Relaxed structures: Bi5S7

One point defect at a time was put into Bi5S7: S vacancy (site 2 of 4); S vacancy (site 3 of 4). The perfect cell has 36 atoms. Its lattice was held, and the atoms relaxed.

Bi5S7 (C2/m), relaxed in r2SCAN:
{"group": "C2/m", "cell": {"a": 13.242, "b": 4.145, "c": 12.019, "beta": 105.7}, "sites": [["Bi", "2a", 0, 0, 0], ["Bi", "4i", 0.1202, 0, 0.4361], ["Bi", "4i", 0.1862, 0.5, 0.8275], ["S", "2d", 0, 0.5, 0.5], ["S", "4i", 0.0473, 0, 0.7865], ["S", "4i", 0.1563, 0.5, 0.0428], ["S", "4i", 0.2319, 0.5, 0.3589]]}

Bi5S7 (C2/m), relaxed in PBEsol:
{"group": "C2/m", "cell": {"a": 13.058, "b": 4.091, "c": 11.734, "beta": 105.32}, "sites": [["Bi", "2a", 0, 0, 0], ["Bi", "4i", 0.1189, 0, 0.433], ["Bi", "4i", 0.1914, 0.5, 0.8211], ["S", "2d", 0, 0.5, 0.5], ["S", "4i", 0.0476, 0, 0.7831], ["S", "4i", 0.1576, 0.5, 0.0439], ["S", "4i", 0.2325, 0.5, 0.353]]}

A neutral S vacancy (site 2 of 4) in Bi5S7 (C2/m), 36-atom cell, relaxed in r2SCAN:
35
Lattice="6.6208 -6.2178 -0.0225 -6.6208 -6.2178 0.0225 3.2123 0 -11.5822" pbc="T T T"
Bi 3.169 -8.306 -11.362
Bi 3.169 -4.13 -11.362
S 5.507 -6.218 -11.188
S 5.193 -10.161 -10.915
S 5.193 -2.274 -10.915
Bi 7.003 -8.164 -9.768
Bi 7.003 -4.271 -9.768
Bi 0.067 -6.218 -9.633
S 8.871 -6.218 -9.284
S 1.83 -8.162 -8.954
S 1.83 -4.273 -8.954
S -1.543 -8.336 -7.395
S 5.03 -6.218 -7.367
S -1.543 -4.1 -7.395
Bi -3.397 -6.218 -6.709
Bi 3.438 -8.27 -6.487
Bi 3.438 -4.166 -6.487
S 1.579 -10.47 -5.67
S 1.579 -1.966 -5.67
S 1.879 -6.218 -5.197
Bi -0.361 -8.258 -4.994
Bi -0.361 -4.178 -4.994
Bi 6.501 -6.218 -4.895
S 4.679 -8.397 -4.112
S -1.917 -6.218 -4.137
S 4.679 -4.038 -4.112
S 1.074 -8.275 -2.373
Bi 2.738 -6.218 -2.449
S 1.074 -4.161 -2.373
Bi -3.87 -8.269 -1.812
Bi 7.091 -6.218 -1.826
Bi -3.87 -4.166 -1.812
S -1.687 -10.219 -0.488
S -2.034 -6.218 -0.459
S -1.687 -2.217 -0.488

A neutral S vacancy (site 2 of 4) in Bi5S7 (C2/m), 36-atom cell, relaxed in PBEsol:
35
Lattice="6.5291 -6.137 0.0085 -6.5291 -6.137 -0.0085 3.1145 0 -11.3135" pbc="T T T"
Bi 3.035 -8.197 -11.141
Bi 3.035 -4.077 -11.141
S 5.169 -6.137 -10.961
S 5.02 -10.118 -10.803
S 5.02 -2.156 -10.803
Bi 6.743 -8.095 -9.563
Bi 6.743 -4.179 -9.563
Bi -0.14 -6.137 -9.475
S 8.562 -6.137 -9.013
S 1.684 -8.108 -8.739
S 1.684 -4.166 -8.739
S -1.52 -8.158 -7.313
S -1.52 -4.116 -7.313
S 5.076 -6.137 -7.218
Bi -3.325 -6.137 -6.465
Bi 3.45 -8.136 -6.403
Bi 3.45 -4.138 -6.403
S 1.801 -10.262 -5.061
S 1.852 -6.137 -5.117
S 1.801 -2.012 -5.061
Bi -0.23 -8.179 -4.895
Bi -0.23 -4.095 -4.895
Bi 6.398 -6.137 -4.357
S 4.62 -8.249 -3.965
S -1.861 -6.137 -4.024
S 4.62 -4.025 -3.965
S 1.062 -8.184 -2.359
S 1.062 -4.09 -2.359
Bi 2.807 -6.137 -2.345
Bi -3.804 -8.081 -2.121
Bi -3.804 -4.193 -2.121
Bi 6.731 -6.137 -1.243
S -1.818 -10.101 -0.681
S -1.818 -2.173 -0.681
S -1.975 -6.137 -0.522

A neutral S vacancy (site 3 of 4) in Bi5S7 (C2/m), 36-atom cell, relaxed in r2SCAN:
35
Lattice="6.6208 -6.2178 -0.0225 -6.6208 -6.2178 0.0225 3.2123 0 -11.5822" pbc="T T T"
S 5.153 -10.322 -11.163
Bi -3.468 -6.218 -11.183
S 5.153 -2.114 -11.163
S 5.054 -6.218 -11.108
Bi 6.713 -8.292 -9.661
Bi 0.309 -6.218 -9.719
Bi 6.713 -4.144 -9.661
S 1.906 -8.362 -9.162
S 1.906 -4.074 -9.162
S 8.368 -6.218 -8.855
S -1.428 -8.791 -7.569
S -1.428 -3.645 -7.569
S 4.942 -6.218 -7.421
Bi 3.406 -8.264 -6.508
Bi 3.406 -4.172 -6.508
S 1.017 -6.218 -6.342
Bi -2.481 -6.218 -5.882
Bi -0.233 -8.326 -5.209
Bi -0.233 -4.109 -5.209
S 2.248 -10.616 -5.098
S 2.248 -1.819 -5.098
Bi 6.46 -6.218 -5.032
S 4.717 -8.081 -4.155
S 4.717 -4.355 -4.155
S 1.215 -8.162 -2.576
S 1.215 -4.274 -2.576
Bi 2.71 -10.353 -2.439
Bi 2.71 -2.082 -2.439
S -5.654 -6.218 -2.333
Bi 3.093 -6.218 -1.948
S -1.877 -6.218 -0.581
S -1.863 -10.491 -0.519
S -1.863 -1.944 -0.519
Bi -0.036 -8.339 -0.056
Bi -0.036 -4.096 -0.056

A neutral S vacancy (site 3 of 4) in Bi5S7 (C2/m), 36-atom cell, relaxed in PBEsol:
35
Lattice="6.5291 -6.137 0.0085 -6.5291 -6.137 -0.0085 3.1145 0 -11.3135" pbc="T T T"
Bi -3.436 -6.137 -10.98
S 5.038 -10.179 -10.892
S 5.038 -2.095 -10.892
S 4.943 -6.137 -10.847
Bi 6.52 -8.13 -9.361
Bi 6.52 -4.144 -9.361
Bi 0.199 -6.137 -9.297
S 1.823 -8.276 -8.906
S 1.823 -3.998 -8.906
S 8.244 -6.137 -8.563
S -1.478 -8.573 -7.446
S -1.478 -3.701 -7.446
S 4.928 -6.137 -7.312
Bi 3.278 -8.15 -6.384
Bi 3.278 -4.124 -6.384
S 1.005 -6.137 -6.247
Bi -2.525 -6.137 -5.846
Bi -0.261 -8.26 -5.054
Bi -0.261 -4.014 -5.054
S 2.153 -10.432 -5.025
S 2.153 -1.842 -5.025
Bi 6.414 -6.137 -4.926
S 4.629 -7.99 -4.01
S 4.629 -4.284 -4.01
S 1.207 -8.05 -2.552
S 1.207 -4.224 -2.552
Bi 2.78 -10.205 -2.306
S -5.513 -6.137 -2.323
Bi 2.78 -2.069 -2.306
Bi 3.126 -6.137 -1.98
S -1.934 -6.137 -0.553
S -1.87 -10.328 -0.536
S -1.87 -1.946 -0.536
Bi -0.062 -8.203 -0.08
Bi -0.062 -4.071 -0.08
